Computed properties of YAu3As2 (C2/m)

This crystal was modelled from LaAu3As2 (C2/m) by replacing La by Y.

PBEsol: plane-wave DFT (VASP), gave the structure
PET-OMAD-S: machine-learned potential, relaxed for itself
r2SCAN: meta-GGA DFT (VASP), at the PBEsol geometry

Computing times, on virtual CPUs of a shared Intel Xeon server
Method | k-points | One run
PBEsol (VASP) | 7×5×7 | 4 min on 4 CPUs
r2SCAN (VASP) | 7×5×7 | 4.4 min on 6 CPUs
PET-OMAD-S | n/a | under 1 s on 1 CPU
One run is the wall time to compute the 12-atom cell from scratch, at fixed geometry with those k-points, plus any analysis of its bands, orbitals and charges, which differs between methods.

The density of states is a broadened average over interpolated bands, and can be 20% or more from the value at the Fermi level itself.

{"space_group": "C2/m (No. 12)", "abc_angstrom": [15.703, 4.309, 7.588], "angles": [90, 110.85, 90], "sites": [["As", "4i", 0.2228, 0, 0.6844], ["As", "4i", 0.5134, 0, 0.214], ["Y", "4i", 0.1365, 0, 0.2285], ["Au", "4i", 0.0733, 0, 0.7892], ["Au", "4i", 0.3131, 0, 0.0375], ["Au", "4i", 0.3627, 0, 0.4602]]}

Method | Formation energy (eV/atom) | Volume per atom (Å³) | Bulk modulus (GPa) | Density of states within 0.4 eV of E_F (states/eV per atom)
PBEsol | −0.407 | 19.99 | n/a | 0.22
PET-OMAD-S | −0.388 | 19.75 | 92 | n/a
r2SCAN | n/a | n/a | n/a | 0.18

It has no band gap in PBEsol.

At 0 K, PET-OMAD-S finds a vibration that is very soft or unstable.